Relaxed structures: LuNbO4

In LuNbO4, one Lu atom in 4 was replaced by Sc, Gd or Er. All runs used one cell of 24 atoms, in which the atoms and the lattice relaxed.

Sc substituting for Lu in LuNbO4 (C2/c), 1 in 4, relaxed in PBEsol:
24
Lattice="-0.1052 -5.3532 -3.7253 -0.1052 5.3532 -3.7253 6.9023 0 0.01" pbc="T T T"
O 4.227 -0.326 -6.65
Nb 2.404 1.15 -6.516
O 0.582 -0.326 -6.381
O 2.157 -2.289 -5.022
O 5.613 3.061 -4.942
O 2.573 0.371 -4.755
Lu 4.169 -1.38 -4.653
Lu 0.745 3.973 -4.653
Nb 0.744 -1.15 -4.645
O 5.8 0.323 -4.503
O 6.203 -2.292 -4.353
O 2.756 3.064 -4.284
O 3.934 -3.056 -3.095
O 0.54 2.237 -3.115
O 0.939 -0.332 -2.924
Lu 5.961 -3.971 -2.785
Nb 5.961 1.165 -2.785
Sc 2.509 1.384 -2.79
O 4.079 -0.332 -2.656
O 1.085 -3.056 -2.486
O 4.478 2.237 -2.465
O 6.121 0.323 -1.067
Nb 4.275 -1.15 -0.936
O 2.445 0.371 -0.825

Sc substituting for Lu in LuNbO4 (C2/c), 1 in 4, relaxed in r2SCAN:
24
Lattice="-0.1004 -5.3811 -3.7195 -0.1004 5.3811 -3.7195 6.9752 0 -0.001" pbc="T T T"
O 4.302 -0.336 -6.664
Nb 2.44 1.185 -6.509
O 0.578 -0.336 -6.355
O 2.198 -2.295 -5.006
O 5.687 3.081 -4.937
O 2.631 0.384 -4.769
Lu 4.22 -1.379 -4.652
Nb 0.759 -1.185 -4.64
Lu 0.76 4.002 -4.648
O 5.848 0.334 -4.486
O 6.268 -2.3 -4.364
O 2.783 3.086 -4.293
O 3.988 -3.076 -3.089
O 0.556 2.246 -3.105
O 0.977 -0.345 -2.941
Lu 6.028 -4.001 -2.79
Nb 6.028 1.199 -2.79
Sc 2.54 1.38 -2.79
O 4.104 -0.345 -2.639
O 1.092 -3.076 -2.491
O 4.524 2.246 -2.475
O 6.208 0.334 -1.095
Nb 4.322 -1.185 -0.94
O 2.45 0.384 -0.811

Gd substituting for Lu in LuNbO4 (C2/c), 1 in 4, spin-polarized, relaxed in PBEsol:
24
Lattice="-0.12 -5.4203 -3.7712 -0.12 5.4203 -3.7712 6.9726 0 0.0356" pbc="T T T"
O 4.294 -0.352 -6.721
Nb 2.405 1.162 -6.586
O 0.516 -0.352 -6.451
O 2.156 -2.283 -4.993
O 5.641 3.132 -5.038
O 2.588 0.313 -4.876
Lu 4.219 -1.399 -4.691
Nb 0.709 -1.156 -4.718
Lu 0.71 4.021 -4.71
O 5.817 0.355 -4.545
O 2.774 3.137 -4.409
O 6.261 -2.289 -4.328
O 3.964 -3.139 -3.159
O 0.435 2.323 -3.17
O 0.862 -0.347 -2.972
Lu 6.011 -4.023 -2.797
Nb 6.011 1.145 -2.797
Gd 2.525 1.402 -2.815
O 4.187 -0.347 -2.658
O 1.085 -3.139 -2.471
O 4.615 2.323 -2.46
O 6.205 0.355 -1.049
Nb 4.341 -1.156 -0.913
O 2.462 0.313 -0.754

Gd substituting for Lu in LuNbO4 (C2/c), 1 in 4, spin-polarized, relaxed in r2SCAN:
24
Lattice="-0.1131 -5.4513 -3.7649 -0.1131 5.4513 -3.7649 7.0557 0 0.0201" pbc="T T T"
O 4.39 -0.367 -6.742
Nb 2.448 1.204 -6.581
O 0.506 -0.367 -6.42
O 2.199 -2.293 -4.981
O 5.729 3.153 -5.037
O 2.656 0.324 -4.9
Lu 4.281 -1.398 -4.694
Nb 0.725 -1.195 -4.711
Lu 0.728 4.054 -4.703
O 5.868 0.369 -4.53
O 2.81 3.159 -4.417
O 6.336 -2.298 -4.34
O 4.027 -3.161 -3.158
O 0.452 2.336 -3.156
O 0.902 -0.36 -2.99
Lu 6.089 -4.056 -2.806
Nb 6.089 1.183 -2.806
Gd 2.561 1.401 -2.816
O 4.22 -0.36 -2.642
O 1.095 -3.161 -2.474
O 4.67 2.336 -2.476
O 6.31 0.369 -1.082
Nb 4.397 -1.195 -0.921
O 2.466 0.324 -0.732

Er substituting for Lu in LuNbO4 (C2/c), 1 in 4, spin-polarized, relaxed in PBEsol:
24
Lattice="-0.1171 -5.3955 -3.7592 -0.1171 5.3955 -3.7592 6.9525 0 0.0307" pbc="T T T"
O 4.27 -0.344 -6.701
Nb 2.402 1.155 -6.567
O 0.535 -0.344 -6.434
O 2.155 -2.293 -4.997
O 5.631 3.112 -5.018
O 2.58 0.321 -4.842
Lu 4.203 -1.393 -4.678
Nb 0.72 -1.154 -4.701
Lu 0.719 4.003 -4.697
O 5.81 0.348 -4.532
O 2.767 3.102 -4.378
O 6.244 -2.284 -4.326
O 0.46 2.308 -3.152
O 3.953 -3.113 -3.142
O 0.884 -0.336 -2.962
Lu 5.996 -4.004 -2.793
Nb 5.996 1.153 -2.793
Er 2.519 1.387 -2.808
O 4.155 -0.336 -2.653
O 1.086 -3.113 -2.474
O 4.578 2.308 -2.464
O 6.182 0.348 -1.053
Nb 4.319 -1.154 -0.915
O 2.459 0.321 -0.774
